Relaxed structures: Sn2GeSi5

One point defect at a time was put into Sn2GeSi5: Si vacancy (site 3 of 3); Sn vacancy (next to 1 Ge, 2 Si and 1 Sn); Si interstitial. The perfect cell has 32 atoms. Its lattice was held, and the atoms relaxed.

Sn2GeSi5 (Cm), relaxed in PBE:
{"group": "Cm", "cell": {"a": 8.149, "b": 8.214, "c": 5.805, "beta": 90.18}, "sites": [["Ge", "2a", 0.4895, 0.5, 0.0127], ["Si", "2a", 0.2579, 0.5, 0.7348], ["Si", "4b", 0.2507, 0.2623, 0.4893], ["Si", "4b", 0.4998, 0.2585, 0.2643], ["Sn", "2a", 0.0106, 0.5, 0.012], ["Sn", "2a", 0.2412, 0, 0.7333]]}

A neutral Si vacancy (site 3 of 3) in Sn2GeSi5 (Cm), 32-atom cell, relaxed in PBE:
31
Lattice="-8.1404 0 5.792 8.1585 0 5.8176 -0.009 8.2144 -5.8048" pbc="T T T"
Si -1.987 8.18 -4.309
Si 2.072 6.102 -2.788
Si -2.096 6.227 -2.827
Si -0.015 6.231 -1.549
Sn 0.031 4.07 -0.099
Ge 3.97 4.111 0.001
Ge -8.118 8.191 0.022
Sn -2.305 3.989 1.352
Si -1.878 8.102 1.538
Si -6.085 4.167 1.553
Si 2.041 4.165 1.576
Sn 2.084 0.163 1.775
Sn 5.9 3.903 1.808
Si -2.084 1.931 2.91
Si -6.05 2.173 2.912
Si -2.026 6.124 2.9
Si 2.073 6.197 2.87
Si 2.022 2.384 3.212
Si -0.097 2.037 4.275
Si -4.07 2.131 4.276
Si -4.015 6.118 4.297
Si 4.014 6.102 4.295
Si 0.017 6.217 4.274
Sn 4.488 0.354 5.291
Ge 3.697 3.932 5.5
Ge -0.024 0.016 5.684
Sn -3.959 0.013 5.795
Sn -0.042 4.097 5.859
Sn 2.207 0.148 7.095
Si -1.978 1.628 8.991
Si 0.129 1.889 10.098

A neutral Sn vacancy (next to 1 Ge, 2 Si and 1 Sn) in Sn2GeSi5 (Cm), 32-atom cell, relaxed in PBE:
31
Lattice="-8.1404 0 5.792 8.1585 0 5.8176 -0.009 8.2144 -5.8048" pbc="T T T"
Si -2.066 6.324 -2.779
Si 0.082 6.299 -1.656
Si -4.173 6.249 -1.366
Sn 0.148 4.142 -0.135
Si -1.827 0 1.535
Si -5.995 4.119 1.52
Sn -2.094 4.074 1.547
Si 2.154 4.096 1.533
Sn 6.056 4.14 1.559
Si 2.194 1.996 2.728
Si -5.956 6.218 2.716
Si -2.002 6.275 2.945
Si -2.057 1.891 3.026
Si -6.065 2.157 2.958
Si 2.084 6.058 2.97
Si 0.091 1.916 4.149
Si 4.095 2.127 4.219
Si -4.055 6.087 4.206
Si 0.046 6.255 4.253
Si -4.164 1.965 4.439
Ge -0.173 0 5.692
Sn 4.255 0 5.717
Ge -4.14 4.093 5.684
Sn 0.157 4.072 5.669
Ge 4.01 4.122 5.696
Ge -7.886 0 5.761
Sn -4.925 0 6.464
Si -2.194 0 7.316
Sn 1.956 0 7.319
Si -1.993 1.939 8.75
Si 0.055 1.959 10.058

A neutral Si interstitial in Sn2GeSi5 (Cm), 32-atom cell, relaxed in PBE:
33
Lattice="-8.1404 0 5.792 8.1585 0 5.8176 -0.009 8.2144 -5.8048" pbc="T T T"
Si -1.971 6.313 -2.836
Si 0.248 6.246 -1.782
Si 4.045 6.039 -1.367
Sn 0.168 4.222 -0.105
Ge 4.001 4.076 -0.009
Ge -1.615 7.049 0.145
Si -5.941 4.062 1.449
Si -1.927 0.023 1.523
Si 2.143 4.134 1.532
Sn -2.052 4.224 1.533
Sn 2.042 0.005 1.62
Sn 6.097 4.133 1.562
Si -5.883 5.958 2.842
Si -1.986 2.001 2.886
Si -6.085 2.162 2.914
Si 2.141 2.233 2.929
Si 2.019 6.088 2.919
Si 6.163 2.084 3.129
Si -2.114 6.212 3.225
Si 0.088 2.084 4.112
Si -4.026 2.204 4.195
Si 4.078 6.169 4.228
Si -8.065 2.031 4.319
Si 4.109 2.197 4.326
Si 0.035 6.256 4.31
Si 0.291 0.067 5.237
Sn -3.998 0.12 5.667
Sn 0.152 4.102 5.729
Ge 4.061 4.181 5.698
Sn 4.184 0.044 5.768
Sn 1.893 0.023 7.273
Si -2.235 0.02 7.868
Ge 0.01 0.026 11.572
